Relaxed structures: CuGaS2

In CuGaS2, one Ga atom in 8 was replaced by Li, P or Fe. All runs used one cell of 32 atoms, in which the atoms and the lattice relaxed.

Li substituting for Ga in CuGaS2 (I-42d), 1 in 8, relaxed in r2SCAN:
{"group": "I-4", "cell": {"a": 7.49, "c": 21.228}, "sites": [["Cu", "4e", 0, 0, 0.2468], ["Cu", "4f", 0, 0.5, 0.5029], ["Cu", "8g", 0.2473, 0.7522, 0.1243], ["Ga", "2a", 0, 0, 0], ["Ga", "2b", 0, 0, 0.5], ["Ga", "2c", 0, 0.5, 0.25], ["Ga", "8g", 0.2432, 0.7552, 0.8737], ["Li", "2d", 0, 0.5, 0.75], ["S", "8g", 0.0002, 0.7506, 0.3126], ["S", "8g", 0.0007, 0.7453, 0.0603], ["S", "8g", 0.0012, 0.2481, 0.5637], ["S", "8g", 0.0029, 0.2455, 0.8147]]}

Li substituting for Ga in CuGaS2 (I-42d), 1 in 8, relaxed in PBEsol:
{"group": "I-4", "cell": {"a": 7.433, "c": 21.147}, "sites": [["Cu", "4e", 0, 0, 0.2475], ["Cu", "4f", 0, 0.5, 0.5029], ["Cu", "8g", 0.2469, 0.7509, 0.1244], ["Ga", "2a", 0, 0, 0], ["Ga", "2b", 0, 0, 0.5], ["Ga", "2c", 0, 0.5, 0.25], ["Ga", "8g", 0.2427, 0.7549, 0.8735], ["Li", "2d", 0, 0.5, 0.75], ["S", "8g", 0.0014, 0.7495, 0.5638], ["S", "8g", 0.0018, 0.2468, 0.3126], ["S", "8g", 0.0025, 0.7432, 0.0605], ["S", "8g", 0.0057, 0.2446, 0.8142]]}

Li substituting for Ga in CuGaS2 (I-42d), 1 in 8, relaxed in r2SCAN+rVV10:
{"group": "I-4", "cell": {"a": 7.458, "c": 21.153}, "sites": [["Cu", "4e", 0, 0, 0.2471], ["Cu", "4f", 0, 0.5, 0.503], ["Cu", "8g", 0.2472, 0.7518, 0.1243], ["Ga", "2a", 0, 0, 0], ["Ga", "2b", 0, 0, 0.5], ["Ga", "2c", 0, 0.5, 0.25], ["Ga", "8g", 0.2429, 0.7551, 0.8735], ["Li", "2d", 0, 0.5, 0.75], ["S", "8g", 0.0001, 0.249, 0.3126], ["S", "8g", 0.0008, 0.745, 0.0604], ["S", "8g", 0.0009, 0.2485, 0.5637], ["S", "8g", 0.0036, 0.2459, 0.8144]]}

P substituting for Ga in CuGaS2 (I-42d), 1 in 8, relaxed in r2SCAN:
32
Lattice="-5.2993 -5.3422 -0.1276 -5.2748 5.3177 0.0211 -5.393 -0.1603 -10.6553" pbc="T T T"
Ga -8.105 -2.871 -10.664
Cu -10.806 -0.203 -10.622
S -9.565 3.621 -9.589
S -9.327 -1.443 -9.348
S -6.676 1.223 -9.349
S -12.124 1.058 -9.198
Cu -10.686 -2.783 -8.068
Ga -7.97 -0.11 -8.034
Cu -10.693 2.442 -8.049
P -13.46 -0.195 -7.913
S -9.23 -3.916 -6.667
S -6.584 -1.377 -6.719
S -11.88 -1.299 -6.727
S -9.251 1.267 -6.705
Ga -5.315 -0.014 -5.359
Cu -7.921 2.635 -5.412
Cu -7.902 -2.63 -5.338
Ga -10.544 -0.017 -5.334
S -4 -1.391 -4.092
S -6.629 -4.039 -4.045
S -9.264 -1.365 -4.005
S -6.641 1.309 -4.042
Ga -5.307 -2.686 -2.721
Cu -2.705 -0.098 -2.727
Cu -7.939 -0.021 -2.698
Ga -5.321 2.585 -2.64
S -6.642 -1.386 -1.398
S -4.033 1.175 -1.385
S -9.27 1.299 -1.376
S -6.689 3.908 -1.361
Cu -0.105 -0.02 -0.086
Ga -2.74 2.57 -0.066

P substituting for Ga in CuGaS2 (I-42d), 1 in 8, relaxed in PBEsol:
32
Lattice="-5.2573 -5.2877 -0.1149 -5.2526 5.283 0.017 -5.3518 -0.133 -10.6032" pbc="T T T"
Ga -8.034 -2.82 -10.604
Cu -10.731 -0.16 -10.561
S -9.497 3.657 -9.509
S -9.283 -1.397 -9.308
S -6.61 1.243 -9.301
S -12.034 1.074 -9.157
Cu -10.595 -2.732 -8.029
Ga -7.922 -0.081 -7.988
Cu -10.638 2.453 -8.007
P -13.388 -0.197 -7.881
S -6.544 -1.369 -6.684
S -11.783 -1.309 -6.696
S -9.2 1.307 -6.671
S -9.175 -3.838 -6.641
Cu -7.88 2.639 -5.381
Cu -7.85 -2.596 -5.308
Ga -10.481 -0.003 -5.308
Ga -5.277 0.012 -5.336
S -3.951 -1.361 -4.068
S -6.608 -3.996 -4.021
S -9.174 -1.33 -3.979
S -6.624 1.319 -4.021
Ga -5.271 -2.651 -2.707
Cu -2.691 -0.083 -2.696
Cu -7.885 0.002 -2.68
Ga -5.289 2.587 -2.63
S -6.594 -1.332 -1.385
S -4.015 1.168 -1.362
S -9.216 1.286 -1.372
S -6.646 3.92 -1.347
Cu -0.1 -0.012 -0.074
Ga -2.714 2.563 -0.062

P substituting for Ga in CuGaS2 (I-42d), 1 in 8, relaxed in r2SCAN+rVV10:
32
Lattice="-5.2704 -5.3167 -0.1287 -5.2527 5.299 0.0236 -5.3658 -0.1602 -10.6253" pbc="T T T"
Ga -8.064 -2.861 -10.63
Cu -10.761 -0.198 -10.584
S -9.514 3.612 -9.559
S -9.282 -1.431 -9.323
S -6.635 1.221 -9.322
S -12.08 1.045 -9.169
Cu -10.633 -2.768 -8.043
Ga -7.929 -0.107 -8.011
Cu -10.653 2.424 -8.036
P -13.419 -0.203 -7.878
S -6.541 -1.369 -6.706
S -11.817 -1.293 -6.71
S -9.205 1.272 -6.689
S -9.178 -3.883 -6.646
Cu -7.882 2.626 -5.397
Cu -7.854 -2.607 -5.321
Ga -10.492 -0.01 -5.32
Ga -5.286 -0.005 -5.345
S -3.974 -1.384 -4.086
S -6.597 -4.02 -4.034
S -9.213 -1.352 -3.992
S -6.611 1.308 -4.029
Ga -5.277 -2.671 -2.717
Cu -2.693 -0.099 -2.719
Cu -7.899 -0.015 -2.688
Ga -5.295 2.578 -2.63
S -6.605 -1.373 -1.395
S -4.016 1.166 -1.377
S -9.225 1.296 -1.372
S -6.659 3.897 -1.353
Cu -0.108 -0.02 -0.087
Ga -2.723 2.557 -0.069

Fe substituting for Ga in CuGaS2 (I-42d), 1 in 8, spin-polarized, relaxed in r2SCAN:
{"group": "I-4", "cell": {"a": 7.516, "c": 21.033}, "sites": [["Cu", "4e", 0, 0, 0.2485], ["Cu", "4f", 0, 0.5, 0.5007], ["Cu", "8g", 0.2477, 0.2489, 0.8747], ["Fe", "2d", 0, 0.5, 0.75], ["Ga", "2a", 0, 0, 0], ["Ga", "2b", 0, 0, 0.5], ["Ga", "2c", 0, 0.5, 0.25], ["Ga", "8g", 0.2486, 0.2487, 0.1253], ["S", "8g", 0.0001, 0.2499, 0.3124], ["S", "8g", 0.0005, 0.2496, 0.5628], ["S", "8g", 0.0005, 0.7491, 0.0621], ["S", "8g", 0.0008, 0.7491, 0.8126]]}

Fe substituting for Ga in CuGaS2 (I-42d), 1 in 8, spin-polarized, relaxed in PBEsol:
{"group": "I-4", "cell": {"a": 7.454, "c": 20.942}, "sites": [["Cu", "4e", 0, 0, 0.2484], ["Cu", "4f", 0, 0.5, 0.5004], ["Cu", "8g", 0.2475, 0.2492, 0.8745], ["Fe", "2d", 0, 0.5, 0.75], ["Ga", "2a", 0, 0, 0], ["Ga", "2b", 0, 0, 0.5], ["Ga", "2c", 0, 0.5, 0.25], ["Ga", "8g", 0.2471, 0.7511, 0.8742], ["S", "8g", 0.0019, 0.7478, 0.5628], ["S", "8g", 0.0022, 0.2517, 0.8115], ["S", "8g", 0.0024, 0.2472, 0.3123], ["S", "8g", 0.0027, 0.7471, 0.0624]]}

Fe substituting for Ga in CuGaS2 (I-42d), 1 in 8, spin-polarized, relaxed in r2SCAN+rVV10:
{"group": "I-4", "cell": {"a": 7.486, "c": 20.957}, "sites": [["Cu", "4e", 0, 0, 0.2486], ["Cu", "4f", 0, 0.5, 0.5007], ["Cu", "8g", 0.2479, 0.2489, 0.8747], ["Fe", "2d", 0, 0.5, 0.75], ["Ga", "2a", 0, 0, 0], ["Ga", "2b", 0, 0, 0.5], ["Ga", "2c", 0, 0.5, 0.25], ["Ga", "8g", 0.2486, 0.2487, 0.1253], ["S", "8g", 0.0001, 0.2499, 0.5628], ["S", "8g", 0.0004, 0.7494, 0.8125], ["S", "8g", 0.0005, 0.2495, 0.3124], ["S", "8g", 0.0009, 0.7487, 0.0621]]}
